Relaxed structures: Zr4ZnC2Bi

In Zr4ZnC2Bi, every Zn atom was replaced by Li, Ag or Hg. Each began in the structure of Zr4ZnC2Bi, and the atoms and the lattice relaxed within its symmetry.

Zr4ZnC2Bi (P-6m2), relaxed in LDA (GPAW):
{"group": "P-6m2", "cell": {"a": 3.328, "c": 14.101}, "sites": [["Bi", "1d", "1/3", "2/3", 0.5], ["C", "2i", "2/3", "1/3", 0.2419], ["Zn", "1a", 0, 0, 0], ["Zr", "2g", 0, 0, 0.3286], ["Zr", "2h", "1/3", "2/3", 0.155]]}

Zr4ZnC2Bi (P-6m2), relaxed in LAK (VASP):
{"group": "P-6m2", "cell": {"a": 3.425, "c": 14.673}, "sites": [["Bi", "1d", "1/3", "2/3", 0.5], ["C", "2i", "2/3", "1/3", 0.2445], ["Zn", "1a", 0, 0, 0], ["Zr", "2g", 0, 0, 0.3281], ["Zr", "2h", "1/3", "2/3", 0.1591]]}

Zr4ZnC2Bi (P-6m2), relaxed in vdW-DF-cx (SIESTA):
{"group": "P-6m2", "cell": {"a": 3.368, "c": 14.339}, "sites": [["Bi", "1d", "1/3", "2/3", 0.5], ["C", "2i", "2/3", "1/3", 0.242], ["Zn", "1a", 0, 0, 0], ["Zr", "2g", 0, 0, 0.3277], ["Zr", "2h", "1/3", "2/3", 0.1554]]}

Zr4LiC2Bi (P-6m2), relaxed in PBEsol (VASP):
{"group": "P-6m2", "cell": {"a": 3.349, "c": 15.25}, "sites": [["Bi", "1d", "1/3", "2/3", 0.5], ["C", "2i", "2/3", "1/3", 0.2588], ["Li", "1a", 0, 0, 0], ["Zr", "2g", 0, 0, 0.3395], ["Zr", "2h", "1/3", "2/3", 0.1791]]}

Zr4LiC2Bi (P-6m2), relaxed in LDA (GPAW):
{"group": "P-6m2", "cell": {"a": 3.319, "c": 15.075}, "sites": [["Bi", "1d", "1/3", "2/3", 0.5], ["C", "2i", "2/3", "1/3", 0.2583], ["Li", "1a", 0, 0, 0], ["Zr", "2g", 0, 0, 0.3395], ["Zr", "2h", "1/3", "2/3", 0.1783]]}

Zr4LiC2Bi (P-6m2), relaxed in vdW-DF-cx (SIESTA):
{"group": "P-6m2", "cell": {"a": 3.36, "c": 15.326}, "sites": [["Bi", "1d", "1/3", "2/3", 0.5], ["C", "2i", "2/3", "1/3", 0.2584], ["Li", "1a", 0, 0, 0], ["Zr", "2g", 0, 0, 0.3386], ["Zr", "2h", "1/3", "2/3", 0.1783]]}

Zr4AgC2Bi (P-6m2), relaxed in PBEsol (VASP):
{"group": "P-6m2", "cell": {"a": 3.345, "c": 14.484}, "sites": [["Ag", "1a", 0, 0, 0], ["Bi", "1d", "1/3", "2/3", 0.5], ["C", "2i", "2/3", "1/3", 0.2461], ["Zr", "2g", 0, 0, 0.3316], ["Zr", "2h", "1/3", "2/3", 0.1603]]}

Zr4AgC2Bi (P-6m2), relaxed in LDA (GPAW):
{"group": "P-6m2", "cell": {"a": 3.319, "c": 14.274}, "sites": [["Ag", "1a", 0, 0, 0], ["Bi", "1d", "1/3", "2/3", 0.5], ["C", "2i", "2/3", "1/3", 0.245], ["Zr", "2g", 0, 0, 0.3311], ["Zr", "2h", "1/3", "2/3", 0.1586]]}

Zr4AgC2Bi (P-6m2), relaxed in vdW-DF-cx (SIESTA):
{"group": "P-6m2", "cell": {"a": 3.355, "c": 14.547}, "sites": [["Ag", "1a", 0, 0, 0], ["Bi", "1d", "1/3", "2/3", 0.5], ["C", "2i", "2/3", "1/3", 0.2455], ["Zr", "2g", 0, 0, 0.3307], ["Zr", "2h", "1/3", "2/3", 0.1596]]}

Zr4HgC2Bi (P-6m2), relaxed in PBEsol (VASP):
{"group": "P-6m2", "cell": {"a": 3.369, "c": 14.564}, "sites": [["Bi", "1d", "1/3", "2/3", 0.5], ["C", "2i", "2/3", "1/3", 0.248], ["Hg", "1a", 0, 0, 0], ["Zr", "2g", 0, 0, 0.3325], ["Zr", "2h", "1/3", "2/3", 0.1646]]}

Zr4HgC2Bi (P-6m2), relaxed in LDA (GPAW):
{"group": "P-6m2", "cell": {"a": 3.341, "c": 14.421}, "sites": [["Bi", "1d", "1/3", "2/3", 0.5], ["C", "2i", "2/3", "1/3", 0.2483], ["Hg", "1a", 0, 0, 0], ["Zr", "2g", 0, 0, 0.3328], ["Zr", "2h", "1/3", "2/3", 0.1646]]}

Zr4HgC2Bi (P-6m2), relaxed in LAK (VASP):
{"group": "P-6m2", "cell": {"a": 3.447, "c": 14.932}, "sites": [["Bi", "1d", "1/3", "2/3", 0.5], ["C", "2i", "2/3", "1/3", 0.2499], ["Hg", "1a", 0, 0, 0], ["Zr", "2g", 0, 0, 0.332], ["Zr", "2h", "1/3", "2/3", 0.1679]]}

Zr4HgC2Bi (P-6m2), relaxed in vdW-DF-cx (SIESTA):
{"group": "P-6m2", "cell": {"a": 3.376, "c": 14.572}, "sites": [["Bi", "1d", "1/3", "2/3", 0.5], ["C", "2i", "2/3", "1/3", 0.2463], ["Hg", "1a", 0, 0, 0], ["Zr", "2g", 0, 0, 0.3307], ["Zr", "2h", "1/3", "2/3", 0.1621]]}
